Fe2MoO4 (Imma)

The starting structure is Materials Project mp-33537.

Method
VASP relaxed the atoms and the lattice in PBE+U, with PBE PAW potentials (O, Fe_pv, Mo_pv), a 520 eV cutoff, Gaussian smearing of 0.05 eV, U = 5.3 eV on Fe d, U = 4.38 eV on Mo d and 5×5×5 k-points along the computed cell's own vectors. r2SCAN was run once at that geometry, with no U, from the same starting spins. The spins are collinear and spin–orbit coupling is left out, so no moment has an orbital part. An atom's moment is the part within a sphere round it, so the atoms' moments needn't add up to the cell's. In a test, such moments on V to Ni lay typically 0.2 to 0.4 μB from measured ordered moments. In a test, a search of spin orders like the one below ended with antiparallel spins for three in four known antiferromagnets, and with parallel ones for seven in eight ferromagnets.

Computing times, on virtual CPUs of a shared Intel Xeon server
Method | k-points | Work | Runs | Total CPU time
PBE+U (VASP) | 5×5×5 | 1 cell of 14 atoms, relaxed | 11 | 3 h
r2SCAN (VASP) | 5×5×5 | 1 cell of 14 atoms, fixed geometry | 1 | 50 min
A total includes any relaxation, mostly from another method's geometry, and further runs for band edges, spin states, other properties or references, whose cells and meshes can differ.

A machine-learned potential finds that the relaxed structure, once disturbed, distorts and gains about 9 meV per atom or more. The PBE+U formation energy is against the pure elements, each relaxed by the same method but with no U on Fe or Mo. It includes the fitted corrections of Wang et al. (2021) that the Materials Project uses: −0.687 eV for each O, −2.256 eV for each Fe and −3.202 eV for each Mo. In a test on known compounds, such values lay typically 0.05 eV per atom from measured enthalpies, and over 0.18 in one case of ten. It doesn't show whether the crystal is stable against other compounds.

Results
Property | Method and value
Net spin moment of the 14-atom cell | PBE+U gives 4.00 μB, r2SCAN gives 4.00 μB
Formation energy | PBE+U gives −1.714 eV/atom
Volume | PBE+U gives 11.92 Å³ per atom

In PBE+U the state given has antiparallel spins that don't cancel, and a gap at the computed k-points. Its spins started with sizes of 5 μB on Fe and 1 μB on Mo. The crystal was first relaxed from a start with parallel spins, and two other patterns of signs were then tried at that geometry. The lower lay 153 meV per atom of Fe or Mo below the first state, so it was relaxed in its turn and is the one given. The first had parallel spins, with a net moment of 24.00 μB for this cell. An order that wasn't tried may lie lower. The relaxation kept the symmetry of the atoms and their starting spins. Any distortions of under 0.02 Å were then averaged out.

Structure
The crystal is orthorhombic (Imma). Its 14-atom cell in JSON:
{"lattice_angstrom": [[-3.0339, 3.1348, 4.3875], [3.0339, -3.1348, 4.3875], [3.0339, 3.1348, -4.3875]], "species": ["O", "O", "O", "O", "O", "O", "O", "O", "Fe", "Fe", "Fe", "Fe", "Mo", "Mo"], "fractional": [[0.2515, 0.2588, 0.5072], [0.2515, 0.7443, 0.9928], [0.2493, 0.2551, 0.9941], [0.761, 0.2551, 0.5059], [0.239, 0.7449, 0.4941], [0.7507, 0.7449, 0.0059], [0.7485, 0.2557, 0.0072], [0.7485, 0.7412, 0.4928], [0.6165, 0.8665, 0.75], [0.3835, 0.1335, 0.25], [0.0, 0.0, 0.5], [0.0, 0.5, 0.0], [0.5, 0.5, 0.0], [0.0, 0.5, 0.5]]}

Spin moments in μB, in the same order of atoms:
PBE+U: −0.06 −0.06 −0.06 −0.06 −0.06 −0.06 −0.06 −0.06 −4.15 −4.15 3.70 3.70 2.67 2.67
r2SCAN: −0.03 −0.03 −0.03 −0.03 −0.03 −0.03 −0.03 −0.03 −3.84 −3.84 3.58 3.58 2.27 2.27